Relaxed structures: Cd3SeTe2

In Cd3SeTe2, one Se atom in 6 was replaced by Br or Sb. All runs used one cell of 36 atoms, in which the atoms and the lattice relaxed.

Cd3SeTe2 (Cc), relaxed in r2SCAN:
{"group": "Cc", "cell": {"a": 7.855, "b": 13.608, "c": 7.851, "beta": 109.43}, "sites": [["Cd", "4a", 0.0002, 0.0756, 0.0012], ["Cd", "4a", 0.4764, 0.0836, 0.4821], ["Cd", "4a", 0.4965, 0.2594, 0.9834], ["Se", "4a", 0.1161, 0.0802, 0.3635], ["Te", "4a", 0.1158, 0.2469, 0.8647], ["Te", "4a", 0.1168, 0.4155, 0.3642]]}

Cd3SeTe2 (Cc), relaxed in PBEsol:
{"group": "Cc", "cell": {"a": 7.777, "b": 13.477, "c": 7.774, "beta": 109.41}, "sites": [["Cd", "4a", 0.0001, 0.0759, 0.001], ["Cd", "4a", 0.4766, 0.0835, 0.4823], ["Cd", "4a", 0.4964, 0.2594, 0.9834], ["Se", "4a", 0.1161, 0.0802, 0.3634], ["Te", "4a", 0.1157, 0.2471, 0.8647], ["Te", "4a", 0.1169, 0.4154, 0.3643]]}

Br substituting for Se in Cd3SeTe2 (Cc), 1 in 6, relaxed in r2SCAN:
36
Lattice="1.3171 -6.8454 7.4605 1.3184 6.8466 7.4615 -10.5456 -0.0004 7.4729" pbc="T T T"
Cd -1.289 -1.027 3.691
Se -2.588 1.093 4.715
Cd -2.521 1.214 7.368
Cd -2.54 -3.486 7.499
Cd -6.668 -1.148 7.525
Cd 1.295 3.55 7.587
Te 0.079 -3.448 8.484
Br -3.913 -1.115 8.491
Te 0.063 1.143 8.491
Te -7.879 1.179 8.507
Te -3.929 3.389 8.48
Se 0.045 5.747 8.47
Cd -3.802 -5.696 11.325
Cd -7.963 -3.553 11.345
Cd 0 -3.556 11.318
Cd -7.797 1.15 11.35
Cd 0.154 1.164 11.336
Cd -3.975 3.292 11.32
Cd -3.954 -1.039 11.465
Te -5.254 -3.417 12.208
Te -9.193 -1.154 12.216
Te -1.246 -1.153 12.217
Se -5.259 1.13 12.226
Te -9.178 3.474 12.223
Te -1.275 3.484 12.164
Te -5.231 5.695 12.182
Cd -9.228 -5.811 14.924
Cd -5.298 1.033 14.918
Cd -5.305 -3.289 15.043
Cd -9.062 -1.14 15.048
Cd -1.17 -1.15 15.07
Se -6.546 -1.101 15.947
Te -2.625 1.138 15.944
Te -6.559 3.361 15.967
Cd -6.604 -1.03 18.641
Se -7.869 1.094 19.693

Br substituting for Se in Cd3SeTe2 (Cc), 1 in 6, relaxed in PBEsol:
36
Lattice="1.312 -6.7834 7.3639 1.3137 6.7846 7.3647 -10.4359 -0.0009 7.3635" pbc="T T T"
Cd -1.275 -1.023 3.649
Se -2.559 1.082 4.649
Cd -2.496 1.188 7.285
Cd -2.514 -3.439 7.406
Cd -6.572 -1.137 7.434
Cd 1.291 3.519 7.49
Te 0.089 -3.414 8.368
Br -3.864 -1.102 8.382
Te 0.076 1.133 8.372
Te -7.796 1.17 8.382
Te -3.884 3.362 8.36
Se 0.052 5.696 8.356
Cd -3.755 -5.648 11.174
Cd -7.873 -3.525 11.186
Cd 0.01 -3.524 11.171
Cd -7.713 1.141 11.194
Cd 0.164 1.152 11.186
Cd -3.925 3.265 11.17
Cd -3.904 -1.034 11.31
Te -5.194 -3.392 12.037
Te -9.092 -1.147 12.036
Te -9.08 3.445 12.047
Te -1.251 3.448 11.996
Te -5.17 5.643 12.014
Te -1.218 -1.143 12.05
Se -5.198 1.121 12.056
Cd -9.122 -5.755 14.726
Cd -5.228 1.028 14.722
Cd -5.236 -3.261 14.841
Cd -8.959 -1.13 14.838
Cd -1.146 -1.138 14.871
Se -6.466 -1.091 15.727
Te -2.584 1.127 15.726
Te -6.482 3.33 15.743
Cd -6.515 -1.023 18.395
Se -7.773 1.08 19.424

Br substituting for Se in Cd3SeTe2 (Cc), 1 in 6, relaxed in HSE06:
36
Lattice="1.31 -6.8578 7.4732 1.3147 6.8571 7.4717 -10.5677 -0.0044 7.4958" pbc="T T T"
Cd -1.297 -1.033 3.708
Se -2.593 1.1 4.728
Cd -2.53 1.23 7.383
Cd 1.307 -5.822 7.464
Cd -2.544 -3.514 7.508
Cd -6.702 -1.153 7.532
Cd 1.289 3.554 7.593
Te 0.072 -3.453 8.498
Br -3.926 -1.121 8.498
Te 0.057 1.145 8.501
Te -7.899 1.175 8.527
Te -3.94 3.4 8.5
Se 0.04 5.754 8.487
Cd -0.012 -3.558 11.334
Cd 0.142 1.159 11.347
Cd -3.989 3.295 11.344
Cd -3.82 -5.709 11.352
Cd -7.984 -3.557 11.371
Cd -7.814 1.143 11.372
Cd -3.974 -1.045 11.505
Te -5.272 -3.427 12.238
Te -9.215 -1.157 12.247
Te -1.26 -1.155 12.241
Te -1.286 3.48 12.185
Te -5.249 5.702 12.203
Se -5.274 1.13 12.257
Te -9.202 3.468 12.25
Cd -5.322 1.034 14.959
Cd -5.329 -3.303 15.077
Cd -1.184 -1.152 15.095
Cd -9.092 -1.146 15.079
Se -6.572 -1.11 15.982
Te -2.64 1.133 15.979
Te -6.584 3.368 16
Cd -6.638 -1.042 18.683
Se -7.899 1.095 19.73

Sb substituting for Se in Cd3SeTe2 (Cc), 1 in 6, spin-polarized, relaxed in r2SCAN:
36
Lattice="1.3121 -6.7932 7.4716 1.3084 6.7932 7.4724 -10.5002 0.0033 7.4867" pbc="T T T"
Cd -1.304 -1.029 3.723
Se -2.569 1.123 4.687
Cd -2.577 1.06 7.358
Cd -2.593 -3.308 7.516
Cd -6.496 -1.135 7.554
Cd 1.287 3.529 7.58
Te 0.075 -3.439 8.465
Sb -3.908 -1.079 8.541
Te -7.878 1.146 8.532
Te 0.054 1.145 8.476
Te -3.889 3.342 8.509
Se 0.048 5.703 8.504
Cd -3.808 -5.64 11.349
Cd -0.011 -3.478 11.292
Cd -3.959 -1.004 11.294
Cd 0.137 1.097 11.312
Cd -3.963 3.26 11.349
Cd -7.875 -3.518 11.364
Cd -7.726 1.137 11.37
Te -9.154 -1.145 12.238
Te -9.149 3.444 12.238
Te -1.256 3.411 12.168
Te -5.247 5.649 12.192
Te -5.213 -3.368 12.3
Te -1.27 -1.149 12.291
Se -5.233 1.123 12.322
Cd -9.192 -5.772 14.922
Cd -5.256 1.05 14.996
Cd -5.27 -3.292 15.118
Cd -9.033 -1.129 15.063
Cd -1.163 -1.146 15.113
Se -6.526 -1.093 15.978
Te -2.585 1.145 15.979
Te -6.555 3.358 16.002
Cd -6.586 -1.026 18.658
Se -7.845 1.09 19.71

Sb substituting for Se in Cd3SeTe2 (Cc), 1 in 6, spin-polarized, relaxed in PBEsol (doubtful):
36
Lattice="1.2927 -6.7052 7.3784 1.286 6.7031 7.3778 -10.4644 0.0048 7.4157" pbc="T T T"
Cd -1.306 -1.019 3.687
Se -2.57 1.109 4.638
Cd -2.563 1.031 7.286
Cd -2.58 -3.252 7.445
Cd -6.474 -1.113 7.493
Cd 1.269 3.484 7.488
Te 0.06 -3.393 8.356
Sb -3.919 -1.066 8.436
Te -7.869 1.132 8.438
Te 0.04 1.131 8.368
Te -3.89 3.292 8.408
Se 0.019 5.627 8.399
Cd -3.808 -5.572 11.218
Cd -7.857 -3.472 11.238
Cd -0.026 -3.434 11.153
Cd -3.956 -0.995 11.166
Cd -7.712 1.124 11.243
Cd 0.117 1.082 11.173
Cd -3.967 3.225 11.22
Te -1.281 3.361 12.026
Te -9.137 -1.129 12.102
Te -1.293 -1.136 12.137
Te -9.133 3.399 12.103
Te -5.252 5.578 12.058
Te -5.212 -3.326 12.152
Se -5.233 1.107 12.174
Cd -9.175 -5.695 14.763
Cd -5.259 1.047 14.825
Cd -5.271 -3.258 14.945
Cd -9.013 -1.112 14.9
Cd -1.19 -1.135 14.931
Se -6.52 -1.078 15.789
Te -2.606 1.133 15.783
Te -6.563 3.321 15.814
Cd -6.584 -1.016 18.443
Se -7.849 1.073 19.481
